Relaxed structures: InGaSb2

Biaxial strain was applied to InGaSb2 in the (11-20) plane. Positive strain is tensile. Indices refer to the conventional cell of the ordered crystal (R3m). On the cubic axes of the simpler crystal in which Ga and In aren't told apart, (11-20) is of the type {110}. The atoms and the rest of the lattice relaxed, so that the only stress is the imposed one.

InGaSb2 (R3m), -2% biaxial strain in the (11-20) plane, relaxed in PBEsol:
{"group": "Cm", "cell": {"a": 7.579, "b": 4.532, "c": 7.6, "beta": 109.41}, "sites": [["Ga", "2a", 0.5, 0.5, 0.9973], ["In", "2a", 0.0036, 0.5, 0.5011], ["Sb", "2a", 0.1191, 0, 0.3622], ["Sb", "2a", 0.1273, 0.5, 0.8894]]}

InGaSb2 (R3m), -1% biaxial strain in the (11-20) plane, relaxed in PBEsol:
{"group": "Cm", "cell": {"a": 7.657, "b": 4.497, "c": 7.678, "beta": 109.41}, "sites": [["Ga", "2a", 0.4999, 0.5, 0.9984], ["In", "2a", 0.002, 0.5, 0.5017], ["Sb", "2a", 0.1197, 0, 0.3616], ["Sb", "2a", 0.1284, 0.5, 0.8883]]}

InGaSb2 (R3m), +1% biaxial strain in the (11-20) plane, relaxed in PBEsol:
{"group": "Cm", "cell": {"a": 7.811, "b": 4.436, "c": 7.833, "beta": 109.41}, "sites": [["Ga", "2a", 0.0004, 0, 0.9999], ["In", "2a", 0.0003, 0.5, 0.4973], ["Sb", "2a", 0.3702, 0, 0.1132], ["Sb", "2a", 0.379, 0.5, 0.6395]]}

InGaSb2 (R3m), +2% biaxial strain in the (11-20) plane, relaxed in PBEsol:
{"group": "Cm", "cell": {"a": 7.889, "b": 4.409, "c": 7.911, "beta": 109.41}, "sites": [["Ga", "2a", 0.0006, 0, 0.9993], ["In", "2a", 0.0013, 0.5, 0.4969], ["Sb", "2a", 0.3697, 0, 0.1139], ["Sb", "2a", 0.3784, 0.5, 0.64]]}

InGaSb2 (R3m), +2% biaxial strain in the (11-20) plane, other dimensions held, relaxed in PBEsol:
{"group": "Cm", "cell": {"a": 7.889, "b": 4.465, "c": 7.911, "beta": 109.41}, "sites": [["Ga", "2a", 0.0003, 0, 0.9995], ["In", "2a", 0.0006, 0.5, 0.4977], ["Sb", "2a", 0.3703, 0, 0.1136], ["Sb", "2a", 0.3788, 0.5, 0.6393]]}
